Relaxed structures: TiTaNb6

In TiTaNb6, one Nb atom in 24 (site 2 of 4) was replaced by Mn or Zr. All runs used one cell of 32 atoms, in which the atoms and the lattice relaxed.

TiTaNb6 (Amm2), relaxed in PBEsol:
{"group": "Amm2", "cell": {"a": 4.59, "b": 6.547, "c": 9.259}, "sites": [["Nb", "2a", 0, 0, 0.5091], ["Nb", "2b", 0.5, 0, 0.2509], ["Nb", "4d", 0, 0.2466, 0.2561], ["Nb", "4e", 0.5, 0.2445, 0.5067], ["Ta", "2b", 0.5, 0, 0.7628], ["Ti", "2a", 0, 0, 0.0011]]}

TiTaNb6 (Amm2), relaxed in r2SCAN+rVV10:
{"group": "Amm2", "cell": {"a": 4.603, "b": 6.607, "c": 9.337}, "sites": [["Nb", "2a", 0, 0, 0.5096], ["Nb", "2b", 0.5, 0, 0.2503], ["Nb", "4d", 0, 0.2455, 0.2559], ["Nb", "4e", 0.5, 0.2433, 0.5071], ["Ta", "2b", 0.5, 0, 0.7647], ["Ti", "2a", 0, 0, 0.999]]}

TiTaNb6 (Amm2), relaxed in HSEsol:
{"group": "Amm2", "cell": {"a": 4.517, "b": 6.593, "c": 9.344}, "sites": [["Nb", "2a", 0, 0, 0.5098], ["Nb", "2b", 0.5, 0, 0.2497], ["Nb", "4d", 0, 0.2425, 0.2555], ["Nb", "4e", 0.5, 0.2401, 0.5079], ["Ta", "2b", 0.5, 0, 0.7691], ["Ti", "2a", 0, 0, 0.9942]]}

TiTaNb6 (Amm2), relaxed in HSE06:
{"group": "Amm2", "cell": {"a": 4.552, "b": 6.642, "c": 9.412}, "sites": [["Nb", "2a", 0, 0, 0.51], ["Nb", "2b", 0.5, 0, 0.2495], ["Nb", "4d", 0, 0.2421, 0.2555], ["Nb", "4e", 0.5, 0.2396, 0.5079], ["Ta", "2b", 0.5, 0, 0.7696], ["Ti", "2a", 0, 0, 0.9937]]}

Mn substituting for Nb (site 2 of 4) in TiTaNb6 (Amm2), 1 in 24, relaxed in r2SCAN:
{"group": "Cmm2", "cell": {"a": 9.209, "b": 13.182, "c": 9.311}, "sites": [["Mn", "2b", 0, 0.5, 0.7463], ["Nb", "2a", 0, 0, 0.7496], ["Nb", "4c", 0.25, 0.25, 0.9902], ["Nb", "4d", 0.2473, 0, 0.4908], ["Nb", "4e", 0, 0.1231, 0.4966], ["Nb", "4e", 0, 0.1316, 0.9909], ["Nb", "4e", 0, 0.2518, 0.2497], ["Nb", "4e", 0, 0.3798, 0.9824], ["Nb", "4e", 0, 0.3823, 0.5019], ["Nb", "8f", 0.2427, 0.3806, 0.7439], ["Nb", "8f", 0.2486, 0.3729, 0.2443], ["Ta", "2a", 0, 0, 0.2346], ["Ta", "2b", 0, 0.5, 0.2359], ["Ta", "4e", 0, 0.2497, 0.7367], ["Ti", "4c", 0.25, 0.25, 0.5001], ["Ti", "4d", 0.2449, 0, 0.0023]]}

Mn substituting for Nb (site 2 of 4) in TiTaNb6 (Amm2), 1 in 24, relaxed in PBEsol:
{"group": "Cmm2", "cell": {"a": 9.154, "b": 13.04, "c": 9.199}, "sites": [["Mn", "2b", 0, 0.5, 0.7464], ["Nb", "2a", 0, 0, 0.749], ["Nb", "4c", 0.25, 0.25, 0.9907], ["Nb", "4d", 0.2488, 0, 0.4919], ["Nb", "4e", 0, 0.1234, 0.4966], ["Nb", "4e", 0, 0.1303, 0.9915], ["Nb", "4e", 0, 0.2514, 0.2488], ["Nb", "4e", 0, 0.379, 0.9835], ["Nb", "4e", 0, 0.3812, 0.5014], ["Nb", "8f", 0.2434, 0.3797, 0.744], ["Nb", "8f", 0.2487, 0.3733, 0.244], ["Ta", "2a", 0, 0, 0.2369], ["Ta", "2b", 0, 0.5, 0.2373], ["Ta", "4e", 0, 0.25, 0.7382], ["Ti", "4c", 0.25, 0.25, 0.4985], ["Ti", "4d", 0.2474, 0, 0.9991]]}

Mn substituting for Nb (site 2 of 4) in TiTaNb6 (Amm2), 1 in 24, relaxed in r2SCAN+rVV10:
{"group": "Cmm2", "cell": {"a": 9.188, "b": 13.144, "c": 9.281}, "sites": [["Mn", "2b", 0, 0.5, 0.7464], ["Nb", "2a", 0, 0, 0.7495], ["Nb", "4c", 0.25, 0.25, 0.9903], ["Nb", "4d", 0.2473, 0, 0.4908], ["Nb", "4e", 0, 0.1232, 0.4966], ["Nb", "4e", 0, 0.1315, 0.9909], ["Nb", "4e", 0, 0.2518, 0.2497], ["Nb", "4e", 0, 0.3798, 0.9825], ["Nb", "4e", 0, 0.3822, 0.5018], ["Nb", "8f", 0.2427, 0.3806, 0.7439], ["Nb", "8f", 0.2486, 0.3729, 0.2443], ["Ta", "2a", 0, 0, 0.2347], ["Ta", "2b", 0, 0.5, 0.2361], ["Ta", "4e", 0, 0.2497, 0.7369], ["Ti", "4c", 0.25, 0.25, 0.4999], ["Ti", "4d", 0.2451, 0, 0.0019]]}

Mn substituting for Nb (site 2 of 4) in TiTaNb6 (Amm2), 1 in 24, relaxed in HSEsol:
{"group": "Cmm2", "cell": {"a": 9.052, "b": 13.11, "c": 9.257}, "sites": [["Mn", "2b", 0, 0.5, 0.7459], ["Nb", "2a", 0, 0, 0.7503], ["Nb", "4c", 0.25, 0.25, 0.9902], ["Nb", "4d", 0.2442, 0, 0.49], ["Nb", "4e", 0, 0.1228, 0.497], ["Nb", "4e", 0, 0.1346, 0.9898], ["Nb", "4e", 0, 0.2531, 0.2505], ["Nb", "4e", 0, 0.3814, 0.981], ["Nb", "4e", 0, 0.3849, 0.5028], ["Nb", "8f", 0.2425, 0.3821, 0.7439], ["Nb", "8f", 0.248, 0.3718, 0.2443], ["Ta", "2a", 0, 0, 0.2313], ["Ta", "2b", 0, 0.5, 0.2344], ["Ta", "4e", 0, 0.2498, 0.7341], ["Ti", "4c", 0.25, 0.25, 0.5016], ["Ti", "4d", 0.2411, 0, 0.0066]]}

Mn substituting for Nb (site 2 of 4) in TiTaNb6 (Amm2), 1 in 24, relaxed in HSE06:
{"group": "Cmm2", "cell": {"a": 9.133, "b": 13.197, "c": 9.323}, "sites": [["Mn", "2b", 0, 0.5, 0.746], ["Nb", "2a", 0, 0, 0.7504], ["Nb", "4c", 0.25, 0.25, 0.9897], ["Nb", "4d", 0.2447, 0, 0.4897], ["Nb", "4e", 0, 0.1224, 0.4969], ["Nb", "4e", 0, 0.1344, 0.9902], ["Nb", "4e", 0, 0.2526, 0.2509], ["Nb", "4e", 0, 0.381, 0.9807], ["Nb", "4e", 0, 0.3847, 0.5024], ["Nb", "8f", 0.2424, 0.3825, 0.7437], ["Nb", "8f", 0.248, 0.3715, 0.2445], ["Ta", "2a", 0, 0, 0.231], ["Ta", "2b", 0, 0.5, 0.2335], ["Ta", "4e", 0, 0.2491, 0.7338], ["Ti", "4c", 0.25, 0.25, 0.5026], ["Ti", "4d", 0.2412, 0, 0.0072]]}

Zr substituting for Nb (site 2 of 4) in TiTaNb6 (Amm2), 1 in 24, relaxed in r2SCAN:
{"group": "Cmm2", "cell": {"a": 9.264, "b": 13.287, "c": 9.377}, "sites": [["Nb", "2a", 0, 0, 0.7489], ["Nb", "4c", 0.25, 0.25, 0.9906], ["Nb", "4d", 0.2484, 0.5, 0.4911], ["Nb", "4e", 0, 0.1215, 0.4904], ["Nb", "4e", 0, 0.1265, 0.9936], ["Nb", "4e", 0, 0.2492, 0.2496], ["Nb", "4e", 0, 0.3664, 0.0004], ["Nb", "4e", 0, 0.3772, 0.4876], ["Nb", "8f", 0.2437, 0.1253, 0.7443], ["Nb", "8f", 0.2492, 0.1267, 0.2439], ["Ta", "2a", 0, 0, 0.2355], ["Ta", "2b", 0, 0.5, 0.2358], ["Ta", "4e", 0, 0.2509, 0.7344], ["Ti", "4c", 0.25, 0.25, 0.5003], ["Ti", "4d", 0.2484, 0.5, 0.9996], ["Zr", "2b", 0, 0.5, 0.7538]]}

Zr substituting for Nb (site 2 of 4) in TiTaNb6 (Amm2), 1 in 24, relaxed in PBEsol:
{"group": "Cmm2", "cell": {"a": 9.209, "b": 13.129, "c": 9.269}, "sites": [["Nb", "2a", 0, 0, 0.7483], ["Nb", "4c", 0.25, 0.25, 0.9911], ["Nb", "4d", 0.2489, 0.5, 0.4914], ["Nb", "4e", 0, 0.1221, 0.4913], ["Nb", "4e", 0, 0.1261, 0.9939], ["Nb", "4e", 0, 0.2494, 0.249], ["Nb", "4e", 0, 0.368, 0.9997], ["Nb", "4e", 0, 0.3763, 0.4887], ["Nb", "8f", 0.2448, 0.1255, 0.7438], ["Nb", "8f", 0.2494, 0.1264, 0.2438], ["Ta", "2a", 0, 0, 0.2372], ["Ta", "2b", 0, 0.5, 0.2376], ["Ta", "4e", 0, 0.2504, 0.7364], ["Ti", "4c", 0.25, 0.25, 0.4983], ["Ti", "4d", 0.2491, 0.5, 0.9982], ["Zr", "2b", 0, 0.5, 0.7525]]}

Zr substituting for Nb (site 2 of 4) in TiTaNb6 (Amm2), 1 in 24, relaxed in r2SCAN+rVV10:
{"group": "Cmm2", "cell": {"a": 9.243, "b": 13.249, "c": 9.345}, "sites": [["Nb", "2a", 0, 0, 0.749], ["Nb", "4c", 0.25, 0.25, 0.9905], ["Nb", "4d", 0.2484, 0.5, 0.4911], ["Nb", "4e", 0, 0.1216, 0.4906], ["Nb", "4e", 0, 0.1264, 0.9938], ["Nb", "4e", 0, 0.2493, 0.2496], ["Nb", "4e", 0, 0.3666, 0], ["Nb", "4e", 0, 0.3771, 0.4878], ["Nb", "8f", 0.244, 0.1253, 0.7442], ["Nb", "8f", 0.2493, 0.1267, 0.2439], ["Ta", "2a", 0, 0, 0.2359], ["Ta", "2b", 0, 0.5, 0.2357], ["Ta", "4e", 0, 0.2508, 0.7346], ["Ti", "4c", 0.25, 0.25, 0.5001], ["Ti", "4d", 0.2485, 0.5, 0.9995], ["Zr", "2b", 0, 0.5, 0.7537]]}

Zr substituting for Nb (site 2 of 4) in TiTaNb6 (Amm2), 1 in 24, relaxed in HSEsol:
{"group": "Cmm2", "cell": {"a": 9.098, "b": 13.208, "c": 9.333}, "sites": [["Nb", "2a", 0, 0, 0.7488], ["Nb", "4c", 0.25, 0.25, 0.99], ["Nb", "4d", 0.2471, 0.5, 0.4909], ["Nb", "4e", 0, 0.1199, 0.4887], ["Nb", "4e", 0, 0.1262, 0.9919], ["Nb", "4e", 0, 0.2483, 0.2504], ["Nb", "4e", 0, 0.3628, 0.0011], ["Nb", "4e", 0, 0.3789, 0.488], ["Nb", "8f", 0.2437, 0.1242, 0.7446], ["Nb", "8f", 0.2492, 0.1278, 0.2441], ["Ta", "2a", 0, 0, 0.2316], ["Ta", "2b", 0, 0.5, 0.2325], ["Ta", "4e", 0, 0.2502, 0.7308], ["Ti", "4c", 0.25, 0.25, 0.5045], ["Ti", "4d", 0.2471, 0.5, 0.0022], ["Zr", "2b", 0, 0.5, 0.7574]]}

Zr substituting for Nb (site 2 of 4) in TiTaNb6 (Amm2), 1 in 24, relaxed in HSE06:
{"group": "Cmm2", "cell": {"a": 9.164, "b": 13.31, "c": 9.405}, "sites": [["Nb", "2a", 0, 0, 0.749], ["Nb", "4c", 0.25, 0.25, 0.9902], ["Nb", "4d", 0.2473, 0.5, 0.4905], ["Nb", "4e", 0, 0.1199, 0.4887], ["Nb", "4e", 0, 0.1268, 0.9922], ["Nb", "4e", 0, 0.2488, 0.2508], ["Nb", "4e", 0, 0.3625, 0.0011], ["Nb", "4e", 0, 0.3793, 0.4873], ["Nb", "8f", 0.2429, 0.1241, 0.7448], ["Nb", "8f", 0.249, 0.128, 0.2442], ["Ta", "2a", 0, 0, 0.2313], ["Ta", "2b", 0, 0.5, 0.2313], ["Ta", "4e", 0, 0.2506, 0.73], ["Ti", "4c", 0.25, 0.25, 0.5051], ["Ti", "4d", 0.2472, 0.5, 0.0028], ["Zr", "2b", 0, 0.5, 0.7572]]}
